Relaxed structures: HfC

In HfC, a fraction x of the Hf atoms was replaced by Nb. Every composition used one cell of 8 atoms with 4 of these sites, and the atoms and the lattice relaxed.

Hf3NbC4 (Pm-3m), relaxed in PBEsol (Quantum ESPRESSO):
{"group": "Pm-3m", "cell": {"a": 4.565}, "sites": [["C", "1b", 0.5, 0.5, 0.5], ["C", "3d", 0, 0, 0.5], ["Hf", "3c", 0, 0.5, 0.5], ["Nb", "1a", 0, 0, 0]]}

Hf3NbC4 (Pm-3m), relaxed in LDA (GPAW):
{"group": "Pm-3m", "cell": {"a": 4.535}, "sites": [["C", "1b", 0.5, 0.5, 0.5], ["C", "3d", 0, 0, 0.5], ["Hf", "3c", 0, 0.5, 0.5], ["Nb", "1a", 0, 0, 0]]}

HfNb3C4 (Pm-3m), relaxed in LDA (GPAW):
{"group": "Pm-3m", "cell": {"a": 4.454}, "sites": [["C", "1a", 0, 0, 0], ["C", "3c", 0, 0.5, 0.5], ["Hf", "1b", 0.5, 0.5, 0.5], ["Nb", "3d", 0, 0, 0.5]]}
